Monoclinic YGaAl2O6 from first principles

This crystal was built from GaAlO3 (Cm; itself made from Ga2O3 by substitution) by replacing 50% of the Ga by In in an ordered pattern, then replacing In by Y.

How was it computed?
The geometry is from PBEsol (VASP, 520 eV cutoff) under symmetry constraints. Single-point runs followed with the hybrid HSE06@PBE (GPAW) and SCAN (VASP). Values from the machine-learned potential MACE-MPA-0 follow a separate relaxation.

Computing times, on virtual CPUs of a shared server
Method | k-points | One run
PBEsol (VASP) | 8×4×8 | not given
SCAN (VASP) | 8×4×8 | not given
HSE06@PBE (GPAW) | 4×2×4 | 5.2 min on 2 CPUs
MACE-MPA-0 | n/a | under 1 s on 1 CPU
One run is the wall time to compute the 10-atom cell from scratch, at fixed geometry with those k-points, plus any analysis of its bands, orbitals and charges, which differs between methods.

Where are the atoms?
The crystal is monoclinic (Cm). Its primitive cell in extended XYZ format, in Å:
10
Lattice="0 0 3.1505 -5.8816 -0.1783 0 1.2056 -6.0039 -1.5753" pbc="T T T"
O -0.531 -5.928 0
O -4.533 -0.537 1.575
O -2.888 -2.067 0
O -1.494 -3.765 1.575
O -4.435 -4.231 1.575
O -0.389 -1.747 0
Al -1.521 -1.852 1.575
Al -4.566 -1.397 0
Y -2.94 -4.38 0
Ga -0.083 -5.006 1.575

Y has 6 O at 2.18 to 2.31 Å; Ga has 4 O at 1.80 to 1.88 Å.

What does the calculation predict?
Property | Method and value
Band gap (eV) | PBEsol gives 3.16, HSE06@PBE gives 5.03, SCAN gives 3.82
Formation energy (eV/atom) | PBEsol gives −2.864, MACE-MPA-0 gives −2.908
Volume per atom (Å³) | PBEsol gives 11.19, MACE-MPA-0 gives 11.61
Bulk modulus (GPa) | MACE-MPA-0 gives 143
Harmonic-mean electron mass (m_e) | PBEsol gives 0.360

In PBEsol the gap is indirect; the valence edge is mainly O p.

What is known of its stability?
At 0 K, MACE-MPA-0 finds no imaginary vibration in a supercell of 20 atoms.